Crystal record: Sm2CrGa8 (P4/mmm)

The starting structure is that of Lu2CoGa8 (P4/mmm), with Lu replaced by Sm, and Co replaced by Cr.

Method
VASP relaxed the atoms and the lattice in PBE, with PBE PAW potentials (Cr_pv, Ga_d, Sm_3), a 520 eV cutoff, Gaussian smearing of 0.1 eV and 6×6×1 k-points along the computed cell's own vectors. The spins are collinear and spin–orbit coupling is left out, so no moment has an orbital part. An atom's moment is the part within a sphere round it, so the atoms' moments needn't add up to the cell's. In a test, such moments on V to Ni lay typically 0.2 to 0.4 μB from measured ordered moments. In a test, a search of spin orders like the one below ended with antiparallel spins for three in four known antiferromagnets, and with parallel ones for seven in eight ferromagnets.

Computing times, on virtual CPUs of a shared server
Method | k-points | Work | Runs | Total CPU time
PBE (VASP) | 6×6×1 | 1 cell of 22 atoms, relaxed | 10 | 6.2 h
A total includes any relaxation, mostly from another method's geometry, and further runs for band edges, spin states, other properties or references, whose cells and meshes can differ.

The 4f electrons of Sm are frozen in the core, as in Sm³⁺, so no computed moment includes theirs. By Hund's rules the free ion has 0.71 μB, from spin and orbit together, and a crystal's field can lower that. The PBE formation energy is against the pure elements, each relaxed by the same method, and has no fitted corrections. In a test on known compounds, such values lay typically 0.05 eV per atom from measured enthalpies, and over 0.18 in one case of ten. It doesn't show whether the crystal is stable against other compounds.

Structure
The crystal is tetragonal (P4/mmm). Its 22-atom cell in JSON:
{"lattice_angstrom": [[4.3315, 0.0, 0.0], [0.0, 4.3315, 0.0], [0.0, 0.0, 22.9886]], "species": ["Cr", "Cr", "Ga", "Ga", "Ga", "Ga", "Ga", "Ga", "Ga", "Ga", "Ga", "Ga", "Ga", "Ga", "Ga", "Ga", "Ga", "Ga", "Sm", "Sm", "Sm", "Sm"], "fractional": [[0.0, 0.0, 0.0], [0.0, 0.0, 0.5], [0.5, 0.0, 0.4399], [0.0, 0.5, 0.4399], [0.5, 0.0, 0.0601], [0.0, 0.5, 0.0601], [0.5, 0.0, 0.25], [0.0, 0.5, 0.25], [0.5, 0.5, 0.3444], [0.5, 0.5, 0.1556], [0.5, 0.0, 0.9399], [0.0, 0.5, 0.9399], [0.5, 0.0, 0.5601], [0.0, 0.5, 0.5601], [0.5, 0.0, 0.75], [0.0, 0.5, 0.75], [0.5, 0.5, 0.8444], [0.5, 0.5, 0.6556], [0.0, 0.0, 0.346], [0.0, 0.0, 0.154], [0.0, 0.0, 0.846], [0.0, 0.0, 0.654]]}

Spin moments in μB, without the 4f electrons of Sm, in the same order of atoms:
PBE: 2.52 −2.52 0.02 0.02 −0.02 −0.02 0.00 0.00 0.01 −0.01 −0.02 −0.02 0.02 0.02 0.00 0.00 −0.01 0.01 0.02 −0.02 −0.02 0.02

Results
Net spin moment of the 22-atom cell, without the 4f electrons of Sm: PBE gives 0.00 μB
Formation energy: PBE gives −0.382 eV/atom
Volume: PBE gives 19.60 Å³ per atom

In PBE the state given has antiparallel spins that cancel, and no gap or one of under 0.1 eV. Its spins started with sizes of 3 μB on Cr. The cell was doubled to hold this order. The crystal was first relaxed from a start with parallel spins, and two other patterns of signs were then tried at that geometry. The lower lay 42 meV per atom of Cr below the first state, so it was relaxed in its turn and is the one given. The first had parallel spins, with a net moment of 5.41 μB for this cell. An order that wasn't tried may lie lower. The relaxation kept the symmetry of the atoms and their starting spins. Any distortions of under 0.02 Å were then averaged out.